Relaxed structures: CrWMn2Rh12

In CrWMn2Rh12, every W atom was replaced by Ti or Mo. Each began in the structure of CrWMn2Rh12, and the atoms and the lattice relaxed within its symmetry.

TiCrMn2Rh12 (I4/mmm), spin-polarized, relaxed in PBEsol (VASP):
{"group": "I4/mmm", "cell": {"a": 7.515, "c": 7.514}, "sites": [["Cr", "2b", 0, 0, 0.5], ["Mn", "4c", 0, 0.5, 0], ["Rh", "8h", 0.2472, 0.2472, 0.5], ["Rh", "16n", 0, 0.2497, 0.252], ["Ti", "2a", 0, 0, 0]]}

CrMoMn2Rh12 (I4/mmm), spin-polarized, relaxed in PBEsol (VASP):
{"group": "I4/mmm", "cell": {"a": 7.527, "c": 7.529}, "sites": [["Cr", "2b", 0, 0, 0.5], ["Mn", "4c", 0, 0.5, 0], ["Mo", "2a", 0, 0, 0], ["Rh", "8h", 0.2487, 0.2487, 0.5], ["Rh", "16n", 0, 0.2484, 0.2513]]}
